Relaxed structures: BaSrAl7Ge

In BaSrAl7Ge, every Ba atom was replaced by K, Ca or Cs. Each began in the structure of BaSrAl7Ge, and the atoms and the lattice relaxed within its symmetry.

CaSrAl7Ge (P4mm), held on the lattice of BaSrAl7Ge, relaxed in PBE (Quantum ESPRESSO):
{"group": "P4mm", "cell": {"a": 4.562, "c": 10.986}, "sites": [["Al", "1a", 0, 0, 0.3841], ["Al", "1a", 0, 0, 0.6201], ["Al", "1b", 0.5, 0.5, 0.1186], ["Al", "2c", 0, 0.5, 0.2519], ["Al", "2c", 0, 0.5, 0.7479], ["Ca", "1b", 0.5, 0.5, 0.495], ["Ge", "1b", 0.5, 0.5, 0.8816], ["Sr", "1a", 0, 0, 0.001]]}
